Crystal record: Ta3W4N7 (P-6m2)

The starting structure is that of WN (P-6m2), with 3/7 of the W replaced by Ta in one ordered arrangement.

The geometry is from r2SCAN (our DFT code, 500 eV cutoff) under symmetry constraints. Values from PBEsol (our DFT code), the machine-learned potential PET-MAD-S 1.6 and the hybrid HSE06 (our DFT code) follow a separate relaxation.

Computing times, on virtual CPUs of a shared AMD EPYC server
Method | k-points | One run
r2SCAN (our DFT code) | 13×13×2 | 76 s on 1 CPU
r2SCAN (VASP) | 13×13×2 | not given
PBEsol (our DFT code) | 13×13×2 | 38 s on 1 CPU
v2-sregTM (VASP) | 13×13×2 | not given
rSCAN (VASP) | 13×13×2 | not given
HSE06 (our DFT code) | 12×12×2 | 43 s on 8 CPUs
PET-MAD-S 1.6 | n/a | under 1 s on 1 CPU
One run is the wall time to compute the 14-atom cell from scratch, at fixed geometry with those k-points, plus any analysis of its bands, orbitals and charges, which differs between methods.

HSE06 tends to make a metal's bands too wide and its moments too large, so a GGA is often nearer to measurement. The density of states is a broadened average over interpolated bands, and can be 20% or more from the value at the Fermi level itself.

Formation energy (eV/atom): r2SCAN gives −0.638, PBEsol gives −0.710, PET-MAD-S 1.6 gives −0.645, HSE06 gives −0.531
Bulk modulus (GPa): PBEsol gives 386, PET-MAD-S 1.6 gives 296, HSE06 gives 397
Density of states within 0.4 eV of E_F (states/eV per atom): r2SCAN gives 0.41, PBEsol gives 0.41, HSE06 gives 0.35
Shear modulus (GPa): PBEsol gives 206, PET-MAD-S 1.6 gives 136, HSE06 gives 219

At 0 K, PBEsol finds no imaginary vibration at the zone centre.

Hexagonal, P-6m2 (No. 187), with a = 2.895 Å, c = 20.121 Å
N 2i (2/3, 1/3, 0.2868), 2i (2/3, 1/3, 0.1419), 1e (2/3, 1/3, 0), 2i (2/3, 1/3, 0.4278)
Ta 2g (0, 0, 0.2139), 1b (0, 0, 1/2)
W 2g (0, 0, 0.0706), 2g (0, 0, 0.3570)